TiMoSiC (P63mc)

This crystal was built from TiMoAlC (P63mc; itself made from Nb2AlC by substitution) by replacing Al by Si.

Method
PBEsol: plane-wave DFT, gave the structure
MACE-MPA-0: machine-learned potential, relaxed for itself

Computing times, on virtual CPUs of a shared Intel Xeon (Granite Rapids) server
Method | k-points | One run
PBEsol | 14×14×3 | 38 s on 1 CPU
r2SCAN | 14×14×3 | 34 s on 1 CPU
MACE-MPA-0 | n/a | under 1 s on 1 CPU
One run is the wall time to compute the 8-atom cell from scratch, at fixed geometry with those k-points, plus any analysis of its bands, orbitals and charges, which differs between methods.

The formation energy's elemental references include diamond-cubic C. The resistivity is only the part that phonons cause in a perfect, ordered crystal, by the Boltzmann equation with harmonic phonons and no thermal expansion. In tests, half of 39 compounds measured 1.2 to 2 times PBEsol's, in part from their defects. A third measured more, carbides often several times as much, and a few somewhat less. The mean over directions is the inverse of the mean conductivity, and is near a polycrystal's value.

Structure
The crystal is hexagonal (P63mc). Its primitive cell in JSON:
{"lattice_angstrom": [[3.0633, 0.0, 0.0], [-1.5316, 2.6529, 0.0], [0.0, 0.0, 12.2801]], "species": ["C", "C", "Si", "Si", "Ti", "Ti", "Mo", "Mo"], "fractional": [[0.0, 0.0, 0.0], [0.0, 0.0, 0.5], [0.3333, 0.6667, 0.7521], [0.6667, 0.3333, 0.2521], [0.3333, 0.6667, 0.093], [0.6667, 0.3333, 0.593], [0.6667, 0.3333, 0.905], [0.3333, 0.6667, 0.405]]}

Properties
Property | PBEsol | MACE-MPA-0
Formation energy (eV/atom) | −0.626 | −0.535
Volume per atom (Å³) | 12.47 | 12.77
Resistivity from phonons at 300 K (mean over directions), in μΩ cm | 28.6 | n/a
Bulk modulus (GPa) | 210 | 166

It has no band gap in PBEsol, and the states at the Fermi level are mainly Mo d and Ti d.

Stability
At 0 K, PBEsol finds no imaginary vibration in a supercell of 144 atoms.